Relaxed structures: SrMgTiPt2

In SrMgTiPt2, every Ti atom was replaced by Zr, Hf or Ta. Each began in the structure of SrMgTiPt2, and the atoms and the lattice relaxed within its symmetry.

SrMgTiPt2 (I-4m2), relaxed in optB86b-vdW (VASP):
{"group": "I-4m2", "cell": {"a": 4.273, "c": 11.505}, "sites": [["Mg", "2c", 0, 0.5, 0.25], ["Pt", "4e", 0, 0, 0.3815], ["Sr", "2a", 0, 0, 0], ["Ti", "2d", 0, 0.5, 0.75]]}

SrMgTiPt2 (I-4m2), relaxed in BEEF-vdW (VASP):
{"group": "I-4m2", "cell": {"a": 4.318, "c": 11.722}, "sites": [["Mg", "2c", 0, 0.5, 0.25], ["Pt", "4e", 0, 0, 0.3806], ["Sr", "2a", 0, 0, 0], ["Ti", "2d", 0, 0.5, 0.75]]}

SrMgTiPt2 (I-4m2), relaxed in r2SCAN+SOC (our DFT code):
{"group": "I-4m2", "cell": {"a": 4.288, "c": 11.433}, "sites": [["Mg", "2c", 0, 0.5, 0.25], ["Pt", "4e", 0, 0, 0.3814], ["Sr", "2a", 0, 0, 0], ["Ti", "2d", 0, 0.5, 0.75]]}

SrMgTiPt2 (I-4m2), relaxed in HSE06 (our DFT code):
{"group": "I-4m2", "cell": {"a": 4.293, "c": 11.468}, "sites": [["Mg", "2c", 0, 0.5, 0.25], ["Pt", "4e", 0, 0, 0.3804], ["Sr", "2a", 0, 0, 0], ["Ti", "2d", 0, 0.5, 0.75]]}

SrMgTiPt2 (I-4m2), relaxed in HSE12s (our DFT code):
{"group": "I-4m2", "cell": {"a": 4.291, "c": 11.454}, "sites": [["Mg", "2c", 0, 0.5, 0.25], ["Pt", "4e", 0, 0, 0.3798], ["Sr", "2a", 0, 0, 0], ["Ti", "2d", 0, 0.5, 0.75]]}

SrMgZrPt2 (I-4m2), relaxed in PBEsol (our DFT code):
{"group": "I-4m2", "cell": {"a": 4.352, "c": 11.706}, "sites": [["Mg", "2c", 0, 0.5, 0.25], ["Pt", "4e", 0, 0, 0.3858], ["Sr", "2a", 0, 0, 0], ["Zr", "2d", 0, 0.5, 0.75]]}

SrMgZrPt2 (I-4m2), relaxed in optB86b-vdW (VASP):
{"group": "I-4m2", "cell": {"a": 4.365, "c": 11.828}, "sites": [["Mg", "2c", 0, 0.5, 0.25], ["Pt", "4e", 0, 0, 0.3853], ["Sr", "2a", 0, 0, 0], ["Zr", "2d", 0, 0.5, 0.75]]}

SrMgZrPt2 (I-4m2), relaxed in BEEF-vdW (VASP):
{"group": "I-4m2", "cell": {"a": 4.409, "c": 12.052}, "sites": [["Mg", "2c", 0, 0.5, 0.25], ["Pt", "4e", 0, 0, 0.3843], ["Sr", "2a", 0, 0, 0], ["Zr", "2d", 0, 0.5, 0.75]]}

SrMgZrPt2 (I-4m2), relaxed in r2SCAN+SOC (our DFT code):
{"group": "I-4m2", "cell": {"a": 4.385, "c": 11.75}, "sites": [["Mg", "2c", 0, 0.5, 0.25], ["Pt", "4e", 0, 0, 0.3854], ["Sr", "2a", 0, 0, 0], ["Zr", "2d", 0, 0.5, 0.75]]}

SrMgZrPt2 (I-4m2), relaxed in HSE06 (our DFT code):
{"group": "I-4m2", "cell": {"a": 4.381, "c": 11.841}, "sites": [["Mg", "2c", 0, 0.5, 0.25], ["Pt", "4e", 0, 0, 0.3846], ["Sr", "2a", 0, 0, 0], ["Zr", "2d", 0, 0.5, 0.75]]}

SrMgZrPt2 (I-4m2), relaxed in HSE12s (our DFT code):
{"group": "I-4m2", "cell": {"a": 4.381, "c": 11.836}, "sites": [["Mg", "2c", 0, 0.5, 0.25], ["Pt", "4e", 0, 0, 0.3841], ["Sr", "2a", 0, 0, 0], ["Zr", "2d", 0, 0.5, 0.75]]}

SrMgHfPt2 (I-4m2), relaxed in optB86b-vdW (VASP):
{"group": "I-4m2", "cell": {"a": 4.352, "c": 11.784}, "sites": [["Hf", "2d", 0, 0.5, 0.75], ["Mg", "2c", 0, 0.5, 0.25], ["Pt", "4e", 0, 0, 0.3834], ["Sr", "2a", 0, 0, 0]]}

SrMgHfPt2 (I-4m2), relaxed in BEEF-vdW (VASP):
{"group": "I-4m2", "cell": {"a": 4.396, "c": 12.008}, "sites": [["Hf", "2d", 0, 0.5, 0.75], ["Mg", "2c", 0, 0.5, 0.25], ["Pt", "4e", 0, 0, 0.3821], ["Sr", "2a", 0, 0, 0]]}

SrMgHfPt2 (I-4m2), relaxed in r2SCAN+SOC (our DFT code):
{"group": "I-4m2", "cell": {"a": 4.371, "c": 11.698}, "sites": [["Hf", "2d", 0, 0.5, 0.75], ["Mg", "2c", 0, 0.5, 0.25], ["Pt", "4e", 0, 0, 0.3838], ["Sr", "2a", 0, 0, 0]]}

SrMgHfPt2 (I-4m2), relaxed in HSE12s (our DFT code):
{"group": "I-4m2", "cell": {"a": 4.37, "c": 11.837}, "sites": [["Hf", "2d", 0, 0.5, 0.75], ["Mg", "2c", 0, 0.5, 0.25], ["Pt", "4e", 0, 0, 0.3829], ["Sr", "2a", 0, 0, 0]]}

SrMgTaPt2 (I-4m2), relaxed in PBEsol (our DFT code):
{"group": "I-4m2", "cell": {"a": 4.385, "c": 10.994}, "sites": [["Mg", "2c", 0, 0.5, 0.25], ["Pt", "4e", 0, 0, 0.3795], ["Sr", "2a", 0, 0, 0], ["Ta", "2d", 0, 0.5, 0.75]]}

SrMgTaPt2 (I-4m2), relaxed in optB86b-vdW (VASP):
{"group": "I-4m2", "cell": {"a": 4.398, "c": 11.114}, "sites": [["Mg", "2c", 0, 0.5, 0.25], ["Pt", "4e", 0, 0, 0.3792], ["Sr", "2a", 0, 0, 0], ["Ta", "2d", 0, 0.5, 0.75]]}

SrMgTaPt2 (I-4m2), relaxed in BEEF-vdW (VASP):
{"group": "I-4m2", "cell": {"a": 4.43, "c": 11.356}, "sites": [["Mg", "2c", 0, 0.5, 0.25], ["Pt", "4e", 0, 0, 0.3784], ["Sr", "2a", 0, 0, 0], ["Ta", "2d", 0, 0.5, 0.75]]}

SrMgTaPt2 (I-4m2), relaxed in r2SCAN+SOC (our DFT code):
{"group": "I-4m2", "cell": {"a": 4.407, "c": 11.049}, "sites": [["Mg", "2c", 0, 0.5, 0.25], ["Pt", "4e", 0, 0, 0.3788], ["Sr", "2a", 0, 0, 0], ["Ta", "2d", 0, 0.5, 0.75]]}

SrMgTaPt2 (I-4m2), relaxed in HSE06 (our DFT code):
{"group": "I-4m2", "cell": {"a": 4.416, "c": 11.067}, "sites": [["Mg", "2c", 0, 0.5, 0.25], ["Pt", "4e", 0, 0, 0.3778], ["Sr", "2a", 0, 0, 0], ["Ta", "2d", 0, 0.5, 0.75]]}

SrMgTaPt2 (I-4m2), relaxed in HSE12s (our DFT code):
{"group": "I-4m2", "cell": {"a": 4.41, "c": 11.081}, "sites": [["Mg", "2c", 0, 0.5, 0.25], ["Pt", "4e", 0, 0, 0.3775], ["Sr", "2a", 0, 0, 0], ["Ta", "2d", 0, 0.5, 0.75]]}

SrMgZrPt2 (I-4m2), held on the lattice of SrMgTiPt2, relaxed in r2SCAN (our DFT code):
{"group": "I-4m2", "cell": {"a": 4.294, "c": 11.46}, "sites": [["Mg", "2c", 0, 0.5, 0.25], ["Pt", "4e", 0, 0, 0.3862], ["Sr", "2a", 0, 0, 0], ["Zr", "2d", 0, 0.5, 0.75]]}

SrMgZrPt2 (I-4m2), held on the lattice of SrMgTiPt2, relaxed in PBEsol (our DFT code):
{"group": "I-4m2", "cell": {"a": 4.26, "c": 11.393}, "sites": [["Mg", "2c", 0, 0.5, 0.25], ["Pt", "4e", 0, 0, 0.3868], ["Sr", "2a", 0, 0, 0], ["Zr", "2d", 0, 0.5, 0.75]]}

SrMgZrPt2 (I-4m2), held on the lattice of SrMgTiPt2, relaxed in optB86b-vdW (VASP):
{"group": "I-4m2", "cell": {"a": 4.273, "c": 11.505}, "sites": [["Mg", "2c", 0, 0.5, 0.25], ["Pt", "4e", 0, 0, 0.3865], ["Sr", "2a", 0, 0, 0], ["Zr", "2d", 0, 0.5, 0.75]]}

SrMgZrPt2 (I-4m2), held on the lattice of SrMgTiPt2, relaxed in BEEF-vdW (VASP):
{"group": "I-4m2", "cell": {"a": 4.318, "c": 11.723}, "sites": [["Mg", "2c", 0, 0.5, 0.25], ["Pt", "4e", 0, 0, 0.3861], ["Sr", "2a", 0, 0, 0], ["Zr", "2d", 0, 0.5, 0.75]]}

SrMgZrPt2 (I-4m2), held on the lattice of SrMgTiPt2, relaxed in r2SCAN+SOC (our DFT code):
{"group": "I-4m2", "cell": {"a": 4.288, "c": 11.433}, "sites": [["Mg", "2c", 0, 0.5, 0.25], ["Pt", "4e", 0, 0, 0.3864], ["Sr", "2a", 0, 0, 0], ["Zr", "2d", 0, 0.5, 0.75]]}

SrMgZrPt2 (I-4m2), held on the lattice of SrMgTiPt2, relaxed in HSE06 (our DFT code):
{"group": "I-4m2", "cell": {"a": 4.293, "c": 11.469}, "sites": [["Mg", "2c", 0, 0.5, 0.25], ["Pt", "4e", 0, 0, 0.3859], ["Sr", "2a", 0, 0, 0], ["Zr", "2d", 0, 0.5, 0.75]]}

SrMgZrPt2 (I-4m2), held on the lattice of SrMgTiPt2, relaxed in HSE12s (our DFT code):
{"group": "I-4m2", "cell": {"a": 4.291, "c": 11.455}, "sites": [["Mg", "2c", 0, 0.5, 0.25], ["Pt", "4e", 0, 0, 0.3856], ["Sr", "2a", 0, 0, 0], ["Zr", "2d", 0, 0.5, 0.75]]}
